Relaxed structures: Mo4S3Se2Te3

In Mo4S3Se2Te3, every Mo atom was replaced by Zr, Nb, Hf or Pt. Each began in the structure of Mo4S3Se2Te3, and the atoms and the lattice relaxed within its symmetry.

Mo4S3Se2Te3 (P3m1), relaxed in r2SCAN+rVV10 (our DFT code):
{"group": "P3m1", "cell": {"a": 3.336, "c": 26.585}, "sites": [["Mo", "1a", 0, 0, 0.3714], ["Mo", "1a", 0, 0, 0.8748], ["Mo", "1c", "2/3", "1/3", 0.1116], ["Mo", "1c", "2/3", "1/3", 0.6476], ["S", "1a", 0, 0, 0.7029], ["S", "1c", "2/3", "1/3", 0.8181], ["S", "1c", "2/3", "1/3", 0.9315], ["Se", "1a", 0, 0, 0.0497], ["Se", "1a", 0, 0, 0.1736], ["Te", "1a", 0, 0, 0.5762], ["Te", "1c", "2/3", "1/3", 0.3007], ["Te", "1c", "2/3", "1/3", 0.4419]]}

Mo4S3Se2Te3 (P3m1), relaxed in rVV10 (our DFT code):
{"group": "P3m1", "cell": {"a": 3.387, "c": 26.632}, "sites": [["Mo", "1a", 0, 0, 0.3713], ["Mo", "1a", 0, 0, 0.8747], ["Mo", "1c", "2/3", "1/3", 0.111], ["Mo", "1c", "2/3", "1/3", 0.6487], ["S", "1a", 0, 0, 0.7045], ["S", "1c", "2/3", "1/3", 0.8174], ["S", "1c", "2/3", "1/3", 0.932], ["Se", "1a", 0, 0, 0.048], ["Se", "1a", 0, 0, 0.1739], ["Te", "1a", 0, 0, 0.5762], ["Te", "1c", "2/3", "1/3", 0.2995], ["Te", "1c", "2/3", "1/3", 0.4428]]}

Mo4S3Se2Te3 (P3m1), relaxed in rev-vdW-DF2 (VASP):
{"group": "P3m1", "cell": {"a": 3.332, "c": 26.376}, "sites": [["Mo", "1a", 0, 0, 0.3716], ["Mo", "1a", 0, 0, 0.8748], ["Mo", "1c", "2/3", "1/3", 0.1118], ["Mo", "1c", "2/3", "1/3", 0.6474], ["S", "1a", 0, 0, 0.7036], ["S", "1c", "2/3", "1/3", 0.8173], ["S", "1c", "2/3", "1/3", 0.9323], ["Se", "1a", 0, 0, 0.0486], ["Se", "1a", 0, 0, 0.1749], ["Te", "1a", 0, 0, 0.5747], ["Te", "1c", "2/3", "1/3", 0.2997], ["Te", "1c", "2/3", "1/3", 0.4434]]}

Mo4S3Se2Te3 (P3m1), relaxed in SCAN+rVV10 (VASP):
{"group": "P3m1", "cell": {"a": 3.317, "c": 26.657}, "sites": [["Mo", "1a", 0, 0, 0.3719], ["Mo", "1a", 0, 0, 0.875], ["Mo", "1c", "2/3", "1/3", 0.1111], ["Mo", "1c", "2/3", "1/3", 0.6472], ["S", "1a", 0, 0, 0.7027], ["S", "1c", "2/3", "1/3", 0.8183], ["S", "1c", "2/3", "1/3", 0.9317], ["Se", "1a", 0, 0, 0.0492], ["Se", "1a", 0, 0, 0.1731], ["Te", "1a", 0, 0, 0.5762], ["Te", "1c", "2/3", "1/3", 0.3015], ["Te", "1c", "2/3", "1/3", 0.4421]]}

Mo4S3Se2Te3 (P3m1), relaxed in optB88-vdW (CP2K):
{"group": "P3m1", "cell": {"a": 3.392, "c": 26.838}, "sites": [["Mo", "1a", 0, 0, 0.3716], ["Mo", "1a", 0, 0, 0.8742], ["Mo", "1c", "2/3", "1/3", 0.1103], ["Mo", "1c", "2/3", "1/3", 0.6496], ["S", "1a", 0, 0, 0.7048], ["S", "1c", "2/3", "1/3", 0.8176], ["S", "1c", "2/3", "1/3", 0.9309], ["Se", "1a", 0, 0, 0.048], ["Se", "1a", 0, 0, 0.1725], ["Te", "1a", 0, 0, 0.5775], ["Te", "1c", "2/3", "1/3", 0.3004], ["Te", "1c", "2/3", "1/3", 0.4426]]}

Zr4S3Se2Te3 (P3m1), relaxed in rVV10 (our DFT code):
{"group": "P3m1", "cell": {"a": 3.761, "c": 26.099}, "sites": [["S", "1a", 0, 0, 0.7058], ["S", "1c", "2/3", "1/3", 0.8153], ["S", "1c", "2/3", "1/3", 0.9331], ["Se", "1a", 0, 0, 0.0452], ["Se", "1a", 0, 0, 0.1745], ["Te", "1a", 0, 0, 0.5751], ["Te", "1c", "2/3", "1/3", 0.2969], ["Te", "1c", "2/3", "1/3", 0.4459], ["Zr", "1a", 0, 0, 0.3714], ["Zr", "1a", 0, 0, 0.8744], ["Zr", "1c", "2/3", "1/3", 0.1094], ["Zr", "1c", "2/3", "1/3", 0.6531]]}

Zr4S3Se2Te3 (P3m1), relaxed in SCAN+rVV10 (VASP):
{"group": "P3m1", "cell": {"a": 3.716, "c": 26.6}, "sites": [["S", "1a", 0, 0, 0.7027], ["S", "1c", "2/3", "1/3", 0.817], ["S", "1c", "2/3", "1/3", 0.9315], ["Se", "1a", 0, 0, 0.0484], ["Se", "1a", 0, 0, 0.1738], ["Te", "1a", 0, 0, 0.5757], ["Te", "1c", "2/3", "1/3", 0.2994], ["Te", "1c", "2/3", "1/3", 0.4436], ["Zr", "1a", 0, 0, 0.3715], ["Zr", "1a", 0, 0, 0.8744], ["Zr", "1c", "2/3", "1/3", 0.1108], ["Zr", "1c", "2/3", "1/3", 0.6511]]}

Nb4S3Se2Te3 (P3m1), relaxed in rVV10 (our DFT code):
{"group": "P3m1", "cell": {"a": 3.526, "c": 26.396}, "sites": [["Nb", "1a", 0, 0, 0.3706], ["Nb", "1a", 0, 0, 0.8734], ["Nb", "1c", "2/3", "1/3", 0.1095], ["Nb", "1c", "2/3", "1/3", 0.6532], ["S", "1a", 0, 0, 0.7069], ["S", "1c", "2/3", "1/3", 0.8161], ["S", "1c", "2/3", "1/3", 0.9316], ["Se", "1a", 0, 0, 0.0459], ["Se", "1a", 0, 0, 0.1738], ["Te", "1a", 0, 0, 0.5774], ["Te", "1c", "2/3", "1/3", 0.2968], ["Te", "1c", "2/3", "1/3", 0.4448]]}

Hf4S3Se2Te3 (P3m1), relaxed in rVV10 (our DFT code):
{"group": "P3m1", "cell": {"a": 3.719, "c": 26.436}, "sites": [["Hf", "1a", 0, 0, 0.3712], ["Hf", "1a", 0, 0, 0.8742], ["Hf", "1c", "2/3", "1/3", 0.11], ["Hf", "1c", "2/3", "1/3", 0.6524], ["S", "1a", 0, 0, 0.705], ["S", "1c", "2/3", "1/3", 0.8158], ["S", "1c", "2/3", "1/3", 0.9322], ["Se", "1a", 0, 0, 0.0466], ["Se", "1a", 0, 0, 0.1742], ["Te", "1a", 0, 0, 0.5757], ["Te", "1c", "2/3", "1/3", 0.2978], ["Te", "1c", "2/3", "1/3", 0.4448]]}

Hf4S3Se2Te3 (P3m1), relaxed in SCAN+rVV10 (VASP):
{"group": "P3m1", "cell": {"a": 3.657, "c": 26.675}, "sites": [["Hf", "1a", 0, 0, 0.3698], ["Hf", "1a", 0, 0, 0.8749], ["Hf", "1c", "2/3", "1/3", 0.1121], ["Hf", "1c", "2/3", "1/3", 0.6507], ["S", "1a", 0, 0, 0.7022], ["S", "1c", "2/3", "1/3", 0.8181], ["S", "1c", "2/3", "1/3", 0.9315], ["Se", "1a", 0, 0, 0.0504], ["Se", "1a", 0, 0, 0.1742], ["Te", "1a", 0, 0, 0.5763], ["Te", "1c", "2/3", "1/3", 0.2986], ["Te", "1c", "2/3", "1/3", 0.4413]]}

Pt4S3Se2Te3 (P3m1), unstable to distortion according to a learned potential, relaxed in r2SCAN+rVV10 (our DFT code):
{"group": "P3m1", "cell": {"a": 3.665, "c": 22.724}, "sites": [["Pt", "1a", 0, 0, 0.3709], ["Pt", "1a", 0, 0, 0.8745], ["Pt", "1c", "2/3", "1/3", 0.1123], ["Pt", "1c", "2/3", "1/3", 0.6452], ["S", "1a", 0, 0, 0.7047], ["S", "1c", "2/3", "1/3", 0.8193], ["S", "1c", "2/3", "1/3", 0.9301], ["Se", "1a", 0, 0, 0.0489], ["Se", "1a", 0, 0, 0.1759], ["Te", "1a", 0, 0, 0.5764], ["Te", "1c", "2/3", "1/3", 0.2973], ["Te", "1c", "2/3", "1/3", 0.4446]]}

Pt4S3Se2Te3 (P3m1), unstable to distortion according to a learned potential, relaxed in rVV10 (our DFT code):
{"group": "P3m1", "cell": {"a": 3.725, "c": 23.075}, "sites": [["Pt", "1a", 0, 0, 0.3704], ["Pt", "1a", 0, 0, 0.8747], ["Pt", "1c", "2/3", "1/3", 0.111], ["Pt", "1c", "2/3", "1/3", 0.6476], ["S", "1a", 0, 0, 0.7064], ["S", "1c", "2/3", "1/3", 0.8184], ["S", "1c", "2/3", "1/3", 0.9322], ["Se", "1a", 0, 0, 0.0466], ["Se", "1a", 0, 0, 0.1759], ["Te", "1a", 0, 0, 0.5761], ["Te", "1c", "2/3", "1/3", 0.2958], ["Te", "1c", "2/3", "1/3", 0.4451]]}

Pt4S3Se2Te3 (P3m1), unstable to distortion according to a learned potential, relaxed in rev-vdW-DF2 (VASP):
{"group": "P3m1", "cell": {"a": 3.662, "c": 22.699}, "sites": [["Pt", "1a", 0, 0, 0.3706], ["Pt", "1a", 0, 0, 0.8749], ["Pt", "1c", "2/3", "1/3", 0.1121], ["Pt", "1c", "2/3", "1/3", 0.6467], ["S", "1a", 0, 0, 0.7054], ["S", "1c", "2/3", "1/3", 0.8181], ["S", "1c", "2/3", "1/3", 0.9324], ["Se", "1a", 0, 0, 0.0473], ["Se", "1a", 0, 0, 0.1774], ["Te", "1a", 0, 0, 0.5741], ["Te", "1c", "2/3", "1/3", 0.2953], ["Te", "1c", "2/3", "1/3", 0.4458]]}

Pt4S3Se2Te3 (P3m1), unstable to distortion according to a learned potential, relaxed in SCAN+rVV10 (VASP):
{"group": "P3m1", "cell": {"a": 3.652, "c": 22.624}, "sites": [["Pt", "1a", 0, 0, 0.3724], ["Pt", "1a", 0, 0, 0.8734], ["Pt", "1c", "2/3", "1/3", 0.1141], ["Pt", "1c", "2/3", "1/3", 0.6426], ["S", "1a", 0, 0, 0.7026], ["S", "1c", "2/3", "1/3", 0.8185], ["S", "1c", "2/3", "1/3", 0.9282], ["Se", "1a", 0, 0, 0.0515], ["Se", "1a", 0, 0, 0.1767], ["Te", "1a", 0, 0, 0.5755], ["Te", "1c", "2/3", "1/3", 0.2997], ["Te", "1c", "2/3", "1/3", 0.4447]]}

Pt4S3Se2Te3 (P3m1), unstable to distortion according to a learned potential, relaxed in optB88-vdW (CP2K):
{"group": "P3m1", "cell": {"a": 3.689, "c": 23.445}, "sites": [["Pt", "1a", 0, 0, 0.3688], ["Pt", "1a", 0, 0, 0.8757], ["Pt", "1c", "2/3", "1/3", 0.1092], ["Pt", "1c", "2/3", "1/3", 0.6523], ["S", "1a", 0, 0, 0.7081], ["S", "1c", "2/3", "1/3", 0.8192], ["S", "1c", "2/3", "1/3", 0.9325], ["Se", "1a", 0, 0, 0.0454], ["Se", "1a", 0, 0, 0.1733], ["Te", "1a", 0, 0, 0.5774], ["Te", "1c", "2/3", "1/3", 0.2943], ["Te", "1c", "2/3", "1/3", 0.4436]]}

Zr4S3Se2Te3 (P3m1), held on the lattice of Mo4S3Se2Te3, relaxed in r2SCAN+rVV10 (our DFT code):
{"group": "P3m1", "cell": {"a": 3.336, "c": 26.591}, "sites": [["S", "1a", 0, 0, 0.7138], ["S", "1c", "2/3", "1/3", 0.8146], ["S", "1c", "2/3", "1/3", 0.9362], ["Se", "1a", 0, 0, 0.0413], ["Se", "1a", 0, 0, 0.1744], ["Te", "1a", 0, 0, 0.572], ["Te", "1c", "2/3", "1/3", 0.2872], ["Te", "1c", "2/3", "1/3", 0.4523], ["Zr", "1a", 0, 0, 0.3699], ["Zr", "1a", 0, 0, 0.8754], ["Zr", "1c", "2/3", "1/3", 0.1073], ["Zr", "1c", "2/3", "1/3", 0.6558]]}

Zr4S3Se2Te3 (P3m1), held on the lattice of Mo4S3Se2Te3, relaxed in rVV10 (our DFT code):
{"group": "P3m1", "cell": {"a": 3.388, "c": 26.631}, "sites": [["S", "1a", 0, 0, 0.715], ["S", "1c", "2/3", "1/3", 0.8143], ["S", "1c", "2/3", "1/3", 0.9364], ["Se", "1a", 0, 0, 0.0397], ["Se", "1a", 0, 0, 0.1746], ["Te", "1a", 0, 0, 0.5724], ["Te", "1c", "2/3", "1/3", 0.2862], ["Te", "1c", "2/3", "1/3", 0.4527], ["Zr", "1a", 0, 0, 0.3696], ["Zr", "1a", 0, 0, 0.8753], ["Zr", "1c", "2/3", "1/3", 0.1065], ["Zr", "1c", "2/3", "1/3", 0.657]]}

Zr4S3Se2Te3 (P3m1), held on the lattice of Mo4S3Se2Te3, relaxed in SCAN+rVV10 (VASP):
{"group": "P3m1", "cell": {"a": 3.317, "c": 26.671}, "sites": [["S", "1a", 0, 0, 0.7135], ["S", "1c", "2/3", "1/3", 0.815], ["S", "1c", "2/3", "1/3", 0.9364], ["Se", "1a", 0, 0, 0.0416], ["Se", "1a", 0, 0, 0.1749], ["Te", "1a", 0, 0, 0.5706], ["Te", "1c", "2/3", "1/3", 0.2873], ["Te", "1c", "2/3", "1/3", 0.4522], ["Zr", "1a", 0, 0, 0.3699], ["Zr", "1a", 0, 0, 0.8756], ["Zr", "1c", "2/3", "1/3", 0.1077], ["Zr", "1c", "2/3", "1/3", 0.6554]]}
